Relaxed structures: TaMn2Al

Films of TaMn2Al with (110) faces were cut to different thicknesses. Each has the bulk's composition, and bare surfaces. The in-plane lattice was held at the bulk's, and all atoms relaxed.

The (110) surface of TaMn2Al (Fm-3m), 4.2 Å film, spin-polarized, relaxed in PBEsol (GPAW):
8
Lattice="4.1987 0 0 0 5.9378 0 0 0 15.0994" pbc="T T F"
Al 2.099 0 6.312
Ta 2.099 2.969 6.448
Mn 0 1.382 6.676
Mn 0 4.556 6.676
Mn 2.099 1.587 8.424
Mn 2.099 4.351 8.424
Ta 0 0 8.652
Al 0 2.969 8.787

The (110) surface of TaMn2Al (Fm-3m), 6.3 Å film, spin-polarized, relaxed in PBEsol (GPAW):
12
Lattice="4.1987 0 0 0 5.9378 0 0 0 17.1988" pbc="T T F"
Al 2.099 0 6.42
Mn 0 1.482 6.541
Ta 2.099 2.969 6.529
Mn 0 4.456 6.541
Ta 0 0 8.599
Mn 2.099 1.516 8.599
Al 0 2.969 8.599
Mn 2.099 4.422 8.599
Mn 0 1.482 10.658
Ta 2.099 2.969 10.669
Mn 0 4.456 10.658
Al 2.099 0 10.779

The (110) surface of TaMn2Al (Fm-3m), 8.4 Å film, spin-polarized, relaxed in PBEsol (GPAW):
16
Lattice="4.1987 0 0 0 5.9378 0 0 0 19.2981" pbc="T T F"
Al 2.099 0 6.423
Ta 2.099 2.969 6.534
Mn 0 1.497 6.561
Mn 0 4.441 6.561
Ta 0 0 8.609
Mn 2.099 1.504 8.555
Mn 2.099 4.434 8.555
Al 0 2.969 8.65
Al 2.099 0 10.648
Mn 0 1.465 10.743
Ta 2.099 2.969 10.689
Mn 0 4.473 10.743
Mn 2.099 1.472 12.738
Mn 2.099 4.466 12.738
Ta 0 0 12.764
Al 0 2.969 12.876
